Relaxed structures: HfTi4Se10

The amount of Sb in HfTi4Se10 was varied, by putting it in place of one Se atom (site 4 of 5) in cells of 45 and 15 atoms. In each cell the atoms and the lattice relaxed.

Sb substituting for Se (site 4 of 5) in HfTi4Se10 (P-3m1), 3.33% Sb, relaxed in PBE+D3(BJ) (GPAW):
{"group": "P31m", "cell": {"a": 6.116, "c": 29.467}, "sites": [["Hf", "3c", 0, 0.3335, 0.4992], ["Sb", "1a", 0, 0, 0.6429], ["Se", "1a", 0, 0, 0.0469], ["Se", "1a", 0, 0, 0.2442], ["Se", "1a", 0, 0, 0.4427], ["Se", "1a", 0, 0, 0.8497], ["Se", "2b", "1/3", "2/3", 0.0469], ["Se", "2b", "1/3", "2/3", 0.2442], ["Se", "2b", "1/3", "2/3", 0.4426], ["Se", "2b", "1/3", "2/3", 0.6516], ["Se", "2b", "1/3", "2/3", 0.8496], ["Se", "3c", 0, 0.6665, 0.3483], ["Se", "3c", 0, 0.6667, 0.151], ["Se", "3c", 0, 0.6667, 0.9537], ["Se", "3c", 0, 0.6685, 0.5563], ["Se", "3c", 0, 0.6712, 0.7567], ["Ti", "3c", 0, 0.3333, 0.2962], ["Ti", "3c", 0, 0.3334, 0.099], ["Ti", "3c", 0, 0.3335, 0.9018], ["Ti", "3c", 0, 0.3412, 0.7057]]}

Sb substituting for Se (site 4 of 5) in HfTi4Se10 (P-3m1), 10% Sb, relaxed in PBE+D3(BJ) (GPAW):
15
Lattice="3.5122 0 0 -1.7561 3.0416 0 0 0 29.9506" pbc="T T T"
Se 1.756 1.014 1.452
Ti 0 0 2.992
Se 0 2.028 4.534
Se 1.756 1.014 7.271
Ti 0 0 8.812
Se 0 2.028 10.353
Se 1.756 1.014 13.121
Hf 0 0 14.798
Se 0 2.028 16.49
Sb 1.756 1.014 19.282
Ti 0 0 21.342
Se 0 2.028 22.82
Se 1.756 1.014 25.579
Ti 0 0 27.122
Se 0 2.028 28.661
